Relaxed structures: UHg2

Films of UHg2 were cut with (10-10), (11-20) or (10-11) faces. Each has the bulk's composition, and bare surfaces. The in-plane lattice was held at the bulk's, and all atoms relaxed.

The (10-10) surface of UHg2 (P6/mmm), 8.8 Å film, spin-polarized, relaxed in PBEsol:
6
Lattice="5.0683 0 0 0 2.9497 0 0 0 20.3155" pbc="T T F"
Hg 0 1.475 6.386
U 2.534 0 7.954
Hg 0 1.475 9.401
Hg 2.534 1.475 10.915
U 0 0 12.362
Hg 2.534 1.475 13.93

The (10-11) surface of UHg2 (P6/mmm), 9.8 Å film, spin-polarized, relaxed in PBEsol:
12
Lattice="5.8642 0 0 -2.1903 4.5707 0 0 0 21.1607" pbc="T T F"
Hg 4.557 2.184 6.441
Hg 2.133 3.832 7.016
U 1.466 0.702 7.153
U 2.814 1.349 9.027
Hg -0.025 2.798 9.106
Hg 3.582 4.527 9.714
Hg 1.646 3.599 11.447
Hg 1.579 0.757 12.055
U 4.604 2.206 12.133
U 0.088 2.853 14.008
Hg 3.095 4.293 14.145
Hg 2.862 1.371 14.719
